Monoclinic CdHg4SeS2Te2 from first principles

CdHg4SeS2Te2 was built from CdHg4Se3Te2 (Cm; itself made from HgSe by substitution) by replacing 66.7% of the Se by S in an ordered pattern.

How was it computed?
r2SCAN: meta-GGA DFT, gave the structure
PBEsol: plane-wave DFT, relaxed for itself
SevenNet-l3i5: machine-learned potential, relaxed for itself
HSE06: hybrid DFT, relaxed for itself

Computing times, on virtual CPUs of a shared AMD EPYC server
Method | k-points | One run
r2SCAN | 6×6×6 | 3.6 min on 2 CPUs
PBEsol | 6×6×6 | 3.1 min on 1 CPU
HSE06 | 4×4×4 | 2.1 min on 4 CPUs
SevenNet-l3i5 | n/a | under 1 s on 1 CPU
One run is the wall time to compute the 10-atom cell from scratch, at fixed geometry with those k-points, plus any analysis of its bands, orbitals and charges, which differs between methods. Semilocal runs correct the energies, forces and stresses of HSE06 for a coarse k-mesh, and a single run's time leaves them out.

The formation energy's elemental references include the S8 molecule.

What does the calculation predict?
Property | r2SCAN | PBEsol | SevenNet-l3i5 | HSE06
Formation energy (eV/atom) | −0.288 | −0.220 | −0.216 | −0.329
Volume per atom (Å³) | 30.17 | 29.34 | 31.30 | 30.11
Bulk modulus (GPa) | n/a | 49 | 40 | n/a
Shear modulus (GPa) | n/a | 15 | 12 | n/a
Debye temperature from elasticity (K) | n/a | 152 | 140 | n/a

It has no band gap in r2SCAN.

What is known of its stability?
At 0 K, r2SCAN finds no imaginary vibration at the zone centre.

Where are the atoms?
Monoclinic, Cm (No. 8), with a = 14.647 Å, b = 4.424 Å, c = 10.777 Å, β = 120.2°
Se 2a (0.1976, 0, 0.5525)
S 2a (0.4080, 0, 0.3667), 2a (0.9896, 0, 0.7304)
Cd 2a (0.0022, 0, 0.9732)
Te 2a (0.6059, 0, 0.1501), 2a (0.8019, 0, 0.9534)
Hg 2a (0.5961, 0, 0.4044), 2a (0.1833, 0, 0.7936), 2a (0.8216, 0, 0.2288), 2a (0.3939, 0, 0.5968)

Cd has 1 S at 2.53 and 3 Te at 2.81 to 2.83 Å.